Relaxed structures: SrIn2SnO6

The outermost plane of O on both faces of a (11-20) film of SrIn2SnO6 was replaced by S or Se. The film has 40 atoms in its cell. They relaxed, at the in-plane lattice that an earlier step gave it.

A (11-20) film of SrIn2SnO6, about 11 Å thick (on the ordered crystal's own axes), relaxed in PBEsol:
40
Lattice="8.6584 -0.0004 0 -1.5975 6.4691 0 0 0 23.3077" pbc="T T F"
O -0.56 5.126 6.55
O 3.642 1.017 6.676
O 5.846 2.992 6.789
In 5.573 1.024 7.518
In 1.115 5.856 7.46
Sn 7.625 3.492 7.559
Sr 3.451 3.249 7.709
O 1.024 3.601 8.201
O 3.326 5.639 8.397
O 7.454 1.546 8.457
O 4.598 1.879 9.386
O 7.118 4.238 9.409
O 0.761 6.241 9.543
In 0.572 4.111 10.246
Sr -0.013 0.083 10.284
In 6.426 2.438 10.305
Sn 2.716 6.459 10.254
O 6.254 0.283 10.992
O -0.173 2.385 11.229
O 2.391 4.63 11.217
O 3.704 0.85 12.078
O -0.458 5.073 12.091
O 5.935 2.951 12.316
In 5.762 0.796 13.003
Sr 3.543 3.152 13.024
Sn -0.783 3.244 13.054
In 1.361 5.592 13.062
O 1.172 3.462 13.765
O 7.591 1.355 13.922
O 3.473 5.465 13.899
O 4.735 1.688 14.851
O 7.265 4.064 14.911
O 0.909 6.102 15.106
Sr -1.518 6.454 15.599
Sn 2.966 6.211 15.749
In 6.616 2.21 15.79
In 0.818 3.847 15.848
O 6.343 0.242 16.518
O -0.111 2.218 16.632
O 2.493 4.577 16.758

A (11-20) film of SrIn2SnO6, about 11 Å thick (on the ordered crystal's own axes), relaxed in r2SCAN:
40
Lattice="8.6584 -0.0004 0 -1.5975 6.4691 0 0 0 23.3077" pbc="T T F"
O -0.584 5.139 6.57
O 3.655 0.999 6.662
O 5.858 2.982 6.781
In 5.581 1.015 7.509
In 1.105 5.863 7.452
Sn 7.623 3.491 7.554
Sr 3.454 3.256 7.687
O 1.01 3.609 8.19
O 3.332 5.646 8.404
O 7.45 1.556 8.454
O 4.606 1.867 9.378
O 7.124 4.226 9.402
O 0.775 6.235 9.535
In 0.573 4.109 10.242
Sr -0.012 0.083 10.282
In 6.424 2.438 10.303
Sn 2.719 6.458 10.251
O 6.244 0.288 10.995
O -0.178 2.396 11.235
O 2.385 4.637 11.211
O 3.708 0.838 12.073
O -0.452 5.066 12.097
O 5.944 2.946 12.312
In 5.765 0.796 13.005
Sr 3.542 3.151 13.025
Sn -0.786 3.245 13.057
In 1.36 5.594 13.065
O 1.158 3.469 13.772
O 7.583 1.367 13.929
O 3.468 5.477 13.906
O 4.739 1.678 14.854
O 7.259 4.057 14.904
O 0.923 6.094 15.118
Sr -1.521 6.447 15.621
In 6.608 2.219 15.799
Sn 2.969 6.212 15.754
In 0.828 3.841 15.856
O 6.331 0.252 16.527
O -0.124 2.235 16.645
O 2.517 4.564 16.737

A (11-20) film of SrIn2SnO6, about 11 Å thick (on the ordered crystal's own axes), with S for the outermost O, relaxed in PBEsol:
40
Lattice="8.6584 -0.0004 0 -1.5975 6.4691 0 0 0 23.2088" pbc="T T F"
S 3.999 0.569 5.775
S -1.06 5.578 6.3
O 5.767 2.942 6.83
In 5.746 0.884 7.448
In 1.125 5.806 7.387
Sn 7.522 3.527 7.529
Sr 3.541 3.299 7.64
O 0.957 3.684 8.048
O 7.498 1.584 8.432
O 3.422 5.57 8.462
O 4.606 1.799 9.256
O 7.104 4.233 9.411
O 0.803 6.234 9.453
Sr 0.016 0.111 10.195
In 0.558 4.118 10.186
Sn 2.747 6.424 10.218
In 6.395 2.42 10.251
O 6.283 0.293 10.961
O -0.178 2.397 11.185
O 2.371 4.598 11.183
O 3.708 0.838 12.024
O -0.438 5.106 12.026
O 5.906 2.941 12.248
In 5.794 0.814 12.958
Sr 3.514 3.123 13.014
Sn 7.845 3.279 12.991
In 1.375 5.586 13.023
O 1.13 3.469 13.756
O 3.487 5.47 13.798
O 7.583 1.435 13.952
O 7.169 4.133 14.747
O 4.691 1.649 14.777
O 0.976 6.019 15.16
Sr 7.05 6.404 15.569
Sn 3.069 6.176 15.679
In 6.443 2.35 15.761
In 0.808 3.898 15.821
O 6.422 0.292 16.379
S 2.993 4.126 16.909
S -0.469 2.666 17.434

A (11-20) film of SrIn2SnO6, about 11 Å thick (on the ordered crystal's own axes), with S for the outermost O, relaxed in r2SCAN:
40
Lattice="8.6584 -0.0004 0 -1.5975 6.4691 0 0 0 23.2088" pbc="T T F"
S 4.056 0.451 5.744
S -1.123 5.611 6.347
O 5.801 2.891 6.795
In 5.78 0.844 7.444
In 1.1 5.806 7.37
Sn 7.52 3.516 7.525
Sr 3.557 3.305 7.589
O 0.939 3.69 8.023
O 7.5 1.595 8.446
O 3.471 5.557 8.489
O 4.618 1.778 9.235
O 7.112 4.217 9.403
O 0.826 6.215 9.437
Sr 0.021 0.11 10.198
In 6.39 2.417 10.248
In 0.56 4.11 10.183
Sn 2.758 6.415 10.212
O 6.278 0.298 10.969
O -0.18 2.409 11.2
O 2.363 4.602 11.18
O 3.711 0.826 12.009
O -0.43 5.102 12.029
O 5.911 2.936 12.239
In 5.799 0.817 12.961
Sr 3.509 3.124 13.011
Sn 7.833 3.288 12.997
In 1.373 5.593 13.026
O 1.107 3.488 13.772
O 3.479 5.486 13.806
O 7.571 1.456 13.974
O 7.12 4.146 14.72
O 4.689 1.639 14.762
O 0.994 6.014 15.186
Sr 7.035 6.398 15.62
Sn 3.071 6.187 15.684
In 6.409 2.39 15.765
In 0.833 3.897 15.839
O 6.388 0.343 16.413
S 3.056 4.092 16.862
S -0.526 2.784 17.465

A (11-20) film of SrIn2SnO6, about 11 Å thick (on the ordered crystal's own axes), with Se for the outermost O, relaxed in PBEsol:
40
Lattice="8.6584 -0.0004 0 -1.5975 6.4691 0 0 0 23.2088" pbc="T T F"
Se 2.93 6.096 5.556
Se -1.103 5.547 6.147
O 5.84 2.722 6.748
In 1.171 5.678 7.33
In 5.877 0.697 7.454
Sn 7.564 3.398 7.504
Sr 3.677 3.367 7.598
O 0.991 3.597 8.042
O 7.568 1.513 8.462
O 3.61 5.478 8.632
O 4.653 1.725 9.183
O 7.126 4.178 9.352
O 0.863 6.169 9.377
Sr 0.036 0.064 10.209
In 6.41 2.378 10.231
In 0.586 4.079 10.172
Sn 2.776 6.4 10.237
O 6.306 0.291 11.016
O -0.161 2.38 11.204
O 2.355 4.599 11.237
O 3.692 0.854 12.005
O -0.422 5.105 11.972
O 5.883 2.943 12.193
In 5.779 0.855 12.978
Sr 3.494 3.17 13
Sn 7.815 3.303 12.972
In 1.347 5.625 13.037
O 1.07 3.534 13.832
O 3.466 5.525 13.857
O 7.535 1.509 14.026
O 6.981 4.225 14.576
O 4.62 1.721 14.746
O 0.942 6.106 15.167
Sr 6.915 6.336 15.611
Sn 3.027 6.305 15.705
In 6.312 2.536 15.755
In 0.762 4.025 15.879
O 6.349 0.512 16.46
Se 3.036 4.157 17.062
Se 7.661 3.607 17.653

A (11-20) film of SrIn2SnO6, about 11 Å thick (on the ordered crystal's own axes), with Se for the outermost O, relaxed in r2SCAN:
40
Lattice="8.6584 -0.0004 0 -1.5975 6.4691 0 0 0 23.2088" pbc="T T F"
Se 2.89 6.14 5.548
Se -1.161 5.575 6.169
O 5.861 2.702 6.739
In 1.133 5.702 7.315
In 5.897 0.682 7.451
Sn 7.558 3.4 7.501
Sr 3.667 3.356 7.562
O 0.966 3.616 8.018
O 7.562 1.53 8.474
O 3.637 5.477 8.633
O 4.659 1.711 9.179
O 7.132 4.171 9.349
O 0.878 6.159 9.37
Sr 0.037 0.069 10.218
In 6.404 2.382 10.231
In 0.583 4.078 10.169
Sn 2.786 6.391 10.227
O 6.297 0.295 11.019
O -0.167 2.397 11.217
O 2.349 4.602 11.223
O 3.697 0.837 11.992
O -0.416 5.101 11.986
O 5.892 2.939 12.19
In 5.784 0.852 12.978
Sr 3.494 3.166 12.991
Sn 7.806 3.312 12.982
In 1.35 5.626 13.039
O 1.055 3.545 13.839
O 3.459 5.532 13.86
O 7.529 1.523 14.03
O 6.954 4.226 14.576
O 4.627 1.704 14.735
O 0.967 6.087 15.191
Sr 6.924 6.347 15.646
Sn 3.033 6.303 15.707
In 6.292 2.552 15.758
In 0.8 4.001 15.894
O 6.328 0.532 16.47
Se 3.094 4.128 17.04
Se 7.701 3.563 17.66
